Computed properties of K3VBi2O9 (P4/mmm)

This crystal was derived from K3TaNb2O9 (P4/mmm; itself made from KNbO3 by substitution) by replacing Nb by Bi, then replacing Ta by V.

How was it computed?
We optimised the atoms and lattice with plane-wave PBEsol in VASP, keeping the symmetry. For comparison we relaxed it with the machine-learned potential PET-OMat-S.

Computing times, on virtual CPUs of a shared server
Method | k-points | One run
PBEsol (VASP) | 8×8×3 | 3.1 min on 8 CPUs
PET-OMat-S | n/a | under 1 s on 1 CPU
One run is the wall time to compute the 15-atom cell from scratch, at fixed geometry with those k-points, plus any analysis of its bands, orbitals and charges, which differs between methods.

A machine-learned potential finds that this structure, once disturbed, distorts and gains at least 90 meV per atom. The density of states is a broadened average over interpolated bands, and can be 20% or more from the value at the Fermi level itself. The orbitals' densities at the program's own Fermi level add up to more than the PBEsol density of states. Two such values in three are over 10% too low, and some by half. PBEsol often misses the gap of magnetic compounds like this one. The spins were started parallel, and another order may lie lower.

Where are the atoms?
The crystal is tetragonal (P4/mmm). Its primitive cell in extended XYZ format, in Å:
15
Lattice="0 2.897 -2.897 0 2.897 2.897 12.208 0 0" pbc="T T T"
O 0 1.448 1.448
O 0 1.448 -1.448
O 10.424 2.897 0
O 3.918 1.448 1.448
O 3.918 1.448 -1.448
O 1.784 2.897 0
O 8.29 1.448 1.448
O 8.29 1.448 -1.448
O 6.104 2.897 0
K 10.349 0 0
K 1.859 0 0
K 6.104 0 0
Bi 3.993 2.897 0
Bi 8.215 2.897 0
V 0 2.897 0

What does the calculation predict?
Property | PBEsol | PET-OMat-S
Formation energy (eV/atom) | −1.467 | n/a
Spin moment per atom (μB) | 0.03 | n/a
Volume per atom (Å³) | 13.66 | 14.52
Bulk modulus (GPa) | n/a | 73
Density of states within 0.4 eV of E_F (states/eV per atom) | 0.20 | n/a

It has no band gap in PBEsol, and the states at the Fermi level are mainly O p.

What is known of its stability?
At 0 K, PET-OMat-S finds it unstable, with imaginary vibration at the zone centre (down to 501i cm⁻¹).